Relaxed structures: GaAl2NP2

Hydrostatic pressure was applied to GaAl2NP2. The atoms and the lattice relaxed at each pressure.

GaAl2NP2 (Imm2), relaxed in r2SCAN (VASP):
{"group": "Imm2", "cell": {"a": 3.64, "b": 10.929, "c": 5.055}, "sites": [["Al", "4d", 0, 0.1431, 0.9683], ["Ga", "2b", 0, 0.5, 0.0479], ["N", "2a", 0, 0, 0.7611], ["P", "4d", 0, 0.3353, 0.7521]]}

GaAl2NP2 (Imm2), relaxed in vdW-DF2 (VASP):
{"group": "Imm2", "cell": {"a": 3.75, "b": 11.134, "c": 5.183}, "sites": [["Al", "4d", 0, 0.1438, 0.029], ["Ga", "2b", 0, 0.5, 0.9564], ["N", "2a", 0, 0, 0.23], ["P", "4d", 0, 0.3334, 0.2528]]}

GaAl2NP2 (Imm2), relaxed in PBEsol+D3(BJ) (SIESTA):
{"group": "Imm2", "cell": {"a": 3.614, "b": 10.899, "c": 5.038}, "sites": [["Al", "4d", 0, 0.1432, 0.0317], ["Ga", "2b", 0, 0.5, 0.9508], ["N", "2a", 0, 0, 0.2428], ["P", "4d", 0, 0.3352, 0.2465]]}

GaAl2NP2 (Imm2), at 1.5 GPa, relaxed in r2SCAN (VASP):
{"group": "Imm2", "cell": {"a": 3.621, "b": 10.888, "c": 5.033}, "sites": [["Al", "4d", 0, 0.1432, 0.9681], ["Ga", "2b", 0, 0.5, 0.0483], ["N", "2a", 0, 0, 0.7604], ["P", "4d", 0, 0.3353, 0.7525]]}

GaAl2NP2 (Imm2), at 1.5 GPa, relaxed in PBEsol (VASP):
{"group": "Imm2", "cell": {"a": 3.61, "b": 10.897, "c": 5.024}, "sites": [["Al", "4d", 0, 0.1429, 0.9674], ["Ga", "2b", 0, 0.5, 0.0496], ["N", "2a", 0, 0, 0.7577], ["P", "4d", 0, 0.3355, 0.7539]]}

GaAl2NP2 (Imm2), at 1.5 GPa, relaxed in vdW-DF2 (VASP):
{"group": "Imm2", "cell": {"a": 3.725, "b": 11.081, "c": 5.153}, "sites": [["Al", "4d", 0, 0.1439, 0.9708], ["Ga", "2b", 0, 0.5, 0.0441], ["N", "2a", 0, 0, 0.7688], ["P", "4d", 0, 0.3335, 0.7477]]}

GaAl2NP2 (Imm2), at 1.5 GPa, relaxed in PBEsol+D3(BJ) (SIESTA):
{"group": "Imm2", "cell": {"a": 3.596, "b": 10.859, "c": 5.014}, "sites": [["Al", "4d", 0, 0.1432, 0.9681], ["Ga", "2b", 0, 0.5, 0.0495], ["N", "2a", 0, 0, 0.7565], ["P", "4d", 0, 0.3352, 0.7539]]}

GaAl2NP2 (Imm2), at 3 GPa, relaxed in r2SCAN (VASP):
{"group": "Imm2", "cell": {"a": 3.604, "b": 10.85, "c": 5.011}, "sites": [["Al", "4d", 0, 0.1433, 0.9679], ["Ga", "2b", 0, 0.5, 0.0487], ["N", "2a", 0, 0, 0.7598], ["P", "4d", 0, 0.3353, 0.7528]]}

GaAl2NP2 (Imm2), at 3 GPa, relaxed in PBEsol (VASP):
{"group": "Imm2", "cell": {"a": 3.593, "b": 10.859, "c": 5.001}, "sites": [["Al", "4d", 0, 0.143, 0.0328], ["Ga", "2b", 0, 0.5, 0.95], ["N", "2a", 0, 0, 0.2429], ["P", "4d", 0, 0.3355, 0.2457]]}

GaAl2NP2 (Imm2), at 3 GPa, relaxed in vdW-DF2 (VASP):
{"group": "Imm2", "cell": {"a": 3.703, "b": 11.032, "c": 5.126}, "sites": [["Al", "4d", 0, 0.144, 0.0294], ["Ga", "2b", 0, 0.5, 0.9554], ["N", "2a", 0, 0, 0.2322], ["P", "4d", 0, 0.3336, 0.2518]]}

GaAl2NP2 (Imm2), at 3 GPa, relaxed in PBEsol+D3(BJ) (SIESTA):
{"group": "Imm2", "cell": {"a": 3.579, "b": 10.821, "c": 4.991}, "sites": [["Al", "4d", 0, 0.1432, 0.0321], ["Ga", "2b", 0, 0.5, 0.9502], ["N", "2a", 0, 0, 0.244], ["P", "4d", 0, 0.3352, 0.2458]]}

GaAl2NP2 (Imm2), at 4.5 GPa, relaxed in r2SCAN (VASP):
{"group": "Imm2", "cell": {"a": 3.588, "b": 10.815, "c": 4.989}, "sites": [["Al", "4d", 0, 0.1433, 0.9677], ["Ga", "2b", 0, 0.5, 0.0491], ["N", "2a", 0, 0, 0.7592], ["P", "4d", 0, 0.3354, 0.7531]]}

GaAl2NP2 (Imm2), at 4.5 GPa, relaxed in PBEsol (VASP):
{"group": "Imm2", "cell": {"a": 3.576, "b": 10.822, "c": 4.979}, "sites": [["Al", "4d", 0, 0.143, 0.033], ["Ga", "2b", 0, 0.5, 0.9497], ["N", "2a", 0, 0, 0.2435], ["P", "4d", 0, 0.3355, 0.2453]]}

GaAl2NP2 (Imm2), at 4.5 GPa, relaxed in vdW-DF2 (VASP):
{"group": "Imm2", "cell": {"a": 3.682, "b": 10.987, "c": 5.1}, "sites": [["Al", "4d", 0, 0.144, 0.9704], ["Ga", "2b", 0, 0.5, 0.0449], ["N", "2a", 0, 0, 0.7669], ["P", "4d", 0, 0.3337, 0.7486]]}

GaAl2NP2 (Imm2), at 4.5 GPa, relaxed in PBEsol+D3(BJ) (SIESTA):
{"group": "Imm2", "cell": {"a": 3.562, "b": 10.785, "c": 4.97}, "sites": [["Al", "4d", 0, 0.1432, 0.9677], ["Ga", "2b", 0, 0.5, 0.0501], ["N", "2a", 0, 0, 0.7554], ["P", "4d", 0, 0.3352, 0.7546]]}

GaAl2NP2 (Imm2), at 6 GPa, relaxed in r2SCAN (VASP):
{"group": "Imm2", "cell": {"a": 3.573, "b": 10.781, "c": 4.969}, "sites": [["Al", "4d", 0, 0.1433, 0.9675], ["Ga", "2b", 0, 0.5, 0.0494], ["N", "2a", 0, 0, 0.7587], ["P", "4d", 0, 0.3354, 0.7534]]}

GaAl2NP2 (Imm2), at 6 GPa, relaxed in PBEsol (VASP):
{"group": "Imm2", "cell": {"a": 3.56, "b": 10.788, "c": 4.958}, "sites": [["Al", "4d", 0, 0.1431, 0.0333], ["Ga", "2b", 0, 0.5, 0.9494], ["N", "2a", 0, 0, 0.2441], ["P", "4d", 0, 0.3356, 0.245]]}

GaAl2NP2 (Imm2), at 6 GPa, relaxed in vdW-DF2 (VASP):
{"group": "Imm2", "cell": {"a": 3.663, "b": 10.944, "c": 5.076}, "sites": [["Al", "4d", 0, 0.1441, 0.9703], ["Ga", "2b", 0, 0.5, 0.0453], ["N", "2a", 0, 0, 0.7661], ["P", "4d", 0, 0.3337, 0.749]]}

GaAl2NP2 (Imm2), at 6 GPa, relaxed in PBEsol+D3(BJ) (SIESTA):
{"group": "Imm2", "cell": {"a": 3.547, "b": 10.752, "c": 4.949}, "sites": [["Al", "4d", 0, 0.1432, 0.0326], ["Ga", "2b", 0, 0.5, 0.9497], ["N", "2a", 0, 0, 0.2451], ["P", "4d", 0, 0.3352, 0.2451]]}
